Relaxed structures: YSeO3F

Films of YSeO3F with (010) faces were cut to different thicknesses. Each has the bulk's composition, and bare surfaces. The in-plane lattice was held at the bulk's, and all atoms relaxed.

YSeO3F (P21/m), relaxed in HSE06:
{"group": "P2_1/m", "cell": {"a": 4.393, "b": 7.01, "c": 6.565, "beta": 95.29}, "sites": [["F", "2e", 0.4626, 0.25, 0.8597], ["O", "2e", 0.0738, 0.75, 0.4798], ["O", "4f", 0.0547, 0.0749, 0.1801], ["Se", "2e", 0.1807, 0.25, 0.3483], ["Y", "2e", 0.0386, 0.75, 0.1341]]}

YSeO3F (P21/m), relaxed in r2SCAN+D3(BJ)-ATM:
{"group": "P2_1/m", "cell": {"a": 4.378, "b": 6.995, "c": 6.531, "beta": 96.73}, "sites": [["F", "2e", 0.4584, 0.25, 0.8573], ["O", "2e", 0.084, 0.75, 0.4819], ["O", "4f", 0.061, 0.0738, 0.182], ["Se", "2e", 0.1835, 0.25, 0.3563], ["Y", "2e", 0.0416, 0.75, 0.1325]]}

The (010) surface of YSeO3F (P21/m), 3.5 Å film, relaxed in HSE06:
6
Lattice="6.5623 0.1196 0 -0.4905 4.3656 0 0 0 15.4746" pbc="T T F"
O 1.091 0.167 6.496
Se 2.12 0.767 7.737
F 5.428 2.141 7.737
O 3.046 4.196 7.737
Y 5.367 4.322 7.737
O 1.091 0.167 8.979

The (010) surface of YSeO3F (P21/m), 3.5 Å film, relaxed in PBEsol:
6
Lattice="6.524 0 0 -0.5665 4.3319 0 0 0 15.4746" pbc="T T F"
O 1.068 0.171 6.473
Se 2.133 0.729 7.737
F 5.346 2.016 7.737
O 2.954 4.047 7.737
Y 5.261 4.185 7.737
O 1.068 0.171 9.001

The (010) surface of YSeO3F (P21/m), 3.5 Å film, relaxed in r2SCAN:
6
Lattice="6.5611 0.1023 0 -0.5017 4.3583 0 0 0 15.4746" pbc="T T F"
O 1.089 0.168 6.483
Se 2.123 0.769 7.737
F 5.418 2.117 7.737
O 3.037 4.171 7.737
Y 5.354 4.297 7.737
O 1.089 0.168 8.991

The (010) surface of YSeO3F (P21/m), 3.5 Å film, relaxed in r2SCAN+D3(BJ)-ATM:
6
Lattice="6.5311 0.0414 0 -0.5398 4.3441 0 0 0 15.4746" pbc="T T F"
O 1.084 0.169 6.481
Se 2.125 0.75 7.737
F 5.365 2.053 7.737
O 2.978 4.105 7.737
Y 5.285 4.227 7.737
O 1.084 0.169 8.993

The (010) surface of YSeO3F (P21/m), 7.0 Å film, relaxed in HSE06:
12
Lattice="6.5623 0.1196 0 -0.4905 4.3656 0 0 0 18.9729" pbc="T T F"
O 0.249 4.005 6.564
Se 1.913 0.57 7.327
O 2.776 3.953 7.525
F 5.106 1.909 7.731
Y 4.993 4.102 7.933
O 1.111 0.467 8.865
O 4.961 4.018 10.108
Y 1.079 0.383 11.039
F 0.966 2.576 11.242
O 3.295 0.532 11.448
Se 4.159 3.915 11.646
O 5.823 0.481 12.409

The (010) surface of YSeO3F (P21/m), 7.0 Å film, relaxed in PBEsol:
12
Lattice="6.524 0 0 -0.5665 4.3319 0 0 0 18.9729" pbc="T T F"
O 0.17 3.972 6.526
Se 1.946 0.527 7.324
O 2.699 3.803 7.537
F 5.035 1.79 7.73
Y 4.913 3.972 7.936
O 1.087 0.443 8.867
O 4.87 3.889 10.106
Y 1.044 0.36 11.037
F 0.922 2.542 11.243
O 3.259 0.529 11.436
Se 4.012 3.805 11.649
O 5.787 0.36 12.447

The (010) surface of YSeO3F (P21/m), 7.0 Å film, relaxed in r2SCAN:
12
Lattice="6.5611 0.1023 0 -0.5017 4.3583 0 0 0 18.9729" pbc="T T F"
O 0.243 3.945 6.561
Se 1.918 0.544 7.312
O 2.757 3.901 7.569
F 5.076 1.866 7.715
Y 4.985 4.059 7.942
O 1.082 0.5 8.853
O 4.977 3.96 10.12
Y 1.075 0.401 11.031
F 0.984 2.595 11.258
O 3.303 0.559 11.404
Se 4.142 3.916 11.661
O 5.816 0.516 12.412

The (010) surface of YSeO3F (P21/m), 7.0 Å film, relaxed in r2SCAN+D3(BJ)-ATM:
12
Lattice="6.5311 0.0414 0 -0.5398 4.3441 0 0 0 18.9729" pbc="T T F"
O 0.18 3.895 6.565
Se 1.91 0.499 7.301
O 2.681 3.811 7.59
F 4.997 1.783 7.736
Y 4.907 3.974 7.959
O 1.068 0.511 8.837
O 4.923 3.874 10.136
Y 1.085 0.412 11.014
F 0.994 2.602 11.237
O 3.311 0.574 11.383
Se 4.082 3.886 11.672
O 5.811 0.491 12.408

The (010) surface of YSeO3F (P21/m), 10.5 Å film, relaxed in HSE06:
18
Lattice="6.5623 0.1196 0 -0.4905 4.3656 0 0 0 22.4713" pbc="T T F"
O 0.994 0.034 6.515
Se 2.11 0.78 7.533
O 2.986 4.161 7.551
F 5.365 2.122 7.653
Y 5.23 4.305 7.813
O 1.221 0.344 8.961
O 4.981 4.224 10.015
Y 0.961 0.248 11.236
O 3.2 0.406 11.236
F 0.708 2.42 11.236
Se 3.929 3.657 11.236
O 4.981 4.224 12.456
O 1.221 0.344 13.511
Y 5.23 4.305 14.659
F 5.365 2.122 14.818
Se 2.11 0.78 14.938
O 2.986 4.161 14.92
O 0.994 0.034 15.957

The (010) surface of YSeO3F (P21/m), 10.5 Å film, relaxed in PBEsol:
18
Lattice="6.524 0 0 -0.5665 4.3319 0 0 0 22.4713" pbc="T T F"
O 0.988 0.034 6.495
Se 2.138 0.734 7.537
F 5.283 1.99 7.64
O 2.899 3.997 7.563
Y 5.134 4.161 7.817
O 1.2 0.327 8.976
O 4.87 4.078 10.008
Y 0.925 0.243 11.236
O 3.173 0.448 11.236
F 0.698 2.408 11.236
Se 3.757 3.569 11.236
O 4.87 4.078 12.463
O 1.2 0.327 13.495
Y 5.134 4.161 14.654
F 5.283 1.99 14.831
Se 2.138 0.734 14.935
O 2.899 3.997 14.909
O 0.988 0.034 15.976

The (010) surface of YSeO3F (P21/m), 10.5 Å film, relaxed in r2SCAN:
18
Lattice="6.5611 0.1023 0 -0.5017 4.3583 0 0 0 22.4713" pbc="T T F"
O 1.007 0.037 6.499
Se 2.122 0.784 7.532
F 5.361 2.099 7.641
O 2.981 4.133 7.56
Y 5.227 4.28 7.807
O 1.214 0.344 8.965
O 4.962 4.195 10.01
Y 0.941 0.248 11.236
O 3.189 0.412 11.236
F 0.696 2.418 11.236
Se 3.893 3.631 11.236
O 4.962 4.195 12.461
O 1.214 0.344 13.506
Y 5.227 4.28 14.664
F 5.361 2.099 14.83
Se 2.122 0.784 14.939
O 2.981 4.133 14.911
O 1.007 0.037 15.973

The (010) surface of YSeO3F (P21/m), 10.5 Å film, relaxed in r2SCAN+D3(BJ)-ATM:
18
Lattice="6.5311 0.0414 0 -0.5398 4.3441 0 0 0 22.4713" pbc="T T F"
O 1.005 0.041 6.501
Se 2.13 0.765 7.538
F 5.309 2.033 7.643
O 2.921 4.064 7.575
Y 5.163 4.209 7.813
O 1.209 0.348 8.969
O 4.896 4.112 10.011
Y 0.932 0.246 11.236
O 3.181 0.409 11.236
F 0.681 2.411 11.236
Se 3.812 3.577 11.236
O 4.896 4.112 12.46
O 1.209 0.348 13.502
Y 5.163 4.209 14.659
F 5.309 2.033 14.829
Se 2.13 0.765 14.933
O 2.921 4.064 14.896
O 1.005 0.041 15.971

The (010) surface of YSeO3F (P21/m), 14.0 Å film, relaxed in HSE06:
24
Lattice="6.5623 0.1196 0 -0.4905 4.3656 0 0 0 25.9697" pbc="T T F"
O 0.145 3.773 6.579
Se 1.781 0.289 7.447
O 2.652 3.673 7.598
F 5.004 1.621 7.737
Y 4.887 3.811 7.922
O 0.926 0.072 8.942
O 4.799 3.684 10.13
O 3.058 0.229 11.198
Y 0.313 4.376 11.178
F 0.662 2.201 11.294
Se 3.787 3.511 11.501
O 4.876 4.378 12.487
O 1.196 0.107 13.482
Se 2.285 0.974 14.469
F 5.41 2.285 14.676
Y 5.759 0.11 14.791
O 3.014 4.256 14.771
O 1.272 0.801 15.839
O 5.146 4.413 17.028
Y 1.185 0.674 18.048
F 1.067 2.864 18.233
O 3.42 0.813 18.372
Se 4.291 4.196 18.522
O 5.927 0.712 19.39

The (010) surface of YSeO3F (P21/m), 14.0 Å film, relaxed in PBEsol:
24
Lattice="6.524 0 0 -0.5665 4.3319 0 0 0 25.9697" pbc="T T F"
O 0.05 3.783 6.555
Se 1.797 0.288 7.453
O 2.558 3.561 7.614
F 4.922 1.534 7.736
Y 4.787 3.711 7.934
O 0.894 0.091 8.956
O 4.689 3.553 10.135
Y 0.77 0.014 11.181
O 3.029 0.265 11.181
F 0.643 2.197 11.294
Se 3.627 3.433 11.506
O 4.765 4.263 12.507
O 1.193 0.069 13.463
Se 2.331 0.899 14.464
F 5.315 2.135 14.675
O 2.928 4.067 14.789
Y 5.187 4.318 14.788
O 1.269 0.779 15.835
O 5.063 4.241 17.014
Y 1.171 0.621 18.036
F 1.036 2.798 18.234
O 3.4 0.771 18.355
Se 4.161 4.044 18.517
O 5.908 0.549 19.414

The (010) surface of YSeO3F (P21/m), 14.0 Å film, relaxed in r2SCAN:
24
Lattice="6.5611 0.1023 0 -0.5017 4.3583 0 0 0 25.9697" pbc="T T F"
O 0.144 3.757 6.575
Se 1.787 0.295 7.449
O 2.639 3.65 7.634
F 4.992 1.599 7.72
Y 4.881 3.787 7.931
O 0.903 0.099 8.949
O 4.796 3.618 10.142
O 3.056 0.234 11.166
Y 0.289 4.365 11.183
F 0.679 2.199 11.326
Se 3.756 3.491 11.515
O 4.85 4.385 12.492
O 1.21 0.076 13.477
Se 2.304 0.97 14.455
F 5.38 2.262 14.644
Y 5.77 0.096 14.787
O 3.004 4.226 14.804
O 1.263 0.843 15.827
O 5.156 4.361 17.021
Y 1.179 0.674 18.039
O 3.421 0.811 18.336
F 1.067 2.861 18.25
Se 4.272 4.166 18.52
O 5.915 0.703 19.394

The (010) surface of YSeO3F (P21/m), 14.0 Å film, relaxed in r2SCAN+D3(BJ)-ATM:
24
Lattice="6.5311 0.0414 0 -0.5398 4.3441 0 0 0 25.9697" pbc="T T F"
O 0.021 3.578 6.622
Se 1.724 0.143 7.454
O 2.504 3.451 7.696
F 4.847 1.41 7.778
Y 4.743 3.596 7.991
O 0.836 0.047 8.958
O 4.713 3.418 10.202
O 3.038 0.184 11.14
Y 0.233 4.3 11.187
F 0.682 2.149 11.341
Se 3.662 3.412 11.569
O 4.771 4.342 12.497
O 1.221 0.044 13.473
Se 2.33 0.973 14.401
F 5.31 2.237 14.628
Y 5.759 0.085 14.783
O 2.953 4.201 14.83
O 1.278 0.968 15.768
O 5.155 4.339 17.012
Y 1.248 0.789 17.978
F 1.144 2.976 18.192
O 3.487 0.934 18.274
Se 4.267 4.243 18.515
O 5.97 0.808 19.348
